Hexagonal NbAl5 from first principles

NbAl5 was built from MoAl5 (P6322) by replacing Mo by Nb.

We optimised the atoms and lattice with plane-wave PBE, keeping the symmetry. For comparison we relaxed it with the machine-learned potential PET-MAD-S 1.6 and r2SCAN.

Computing times, on virtual CPUs of a shared Intel Xeon (Granite Rapids) server
Method | k-points | One run
PBE | 7×7×4 | 38 s on 1 CPU
r2SCAN | 7×7×4 | 18 s on 1 CPU
PET-MAD-S 1.6 | n/a | under 1 s on 1 CPU
One run is the wall time to compute the 12-atom cell from scratch, at fixed geometry with those k-points, plus any analysis of its bands, orbitals and charges, which differs between methods.

The density of states is a broadened average over interpolated bands, and can be 20% or more from the value at the Fermi level itself. The orbitals' densities at the program's own Fermi level add up to more than the PBE density of states. Two such values in three are over 10% too low, and some by half. PBE: This metal's shear constants change too much with the k-mesh or smearing to give.

Property | Method and value
Formation energy (eV/atom) | PBE gives −0.211, PET-MAD-S 1.6 gives −0.242, r2SCAN gives −0.233
Volume per atom (Å³) | PBE gives 16.38, PET-MAD-S 1.6 gives 15.97, r2SCAN gives 16.02
Bulk modulus (GPa) | PBE gives 105, PET-MAD-S 1.6 gives 108, r2SCAN gives 116
Density of states within 0.4 eV of E_F (states/eV per atom) | PBE gives 0.51, r2SCAN gives 0.47
Highest phonon at Γ (cm⁻¹) | PBE gives 358, PET-MAD-S 1.6 gives 360, r2SCAN gives 378

It has no band gap in PBE, and the states at the Fermi level are mainly Nb d and Al p.

At 0 K, PBE finds no imaginary vibration at the zone centre.

The crystal is hexagonal (P6322). Its primitive cell in POSCAR format:
NbAl5
1.0
5.0071 0 0
-2.5036 4.3363 0
0 0 9.0504
Al Nb
10 2
Direct
0.6641 0 0
0 0.6641 0
0.6641 0.6641 0.5
0 0 0.75
0.3359 0 0.5
0.6667 0.3333 0.25
0.3359 0.3359 0
0 0 0.25
0.3333 0.6667 0.75
0 0.3359 0.5
0.3333 0.6667 0.25
0.6667 0.3333 0.75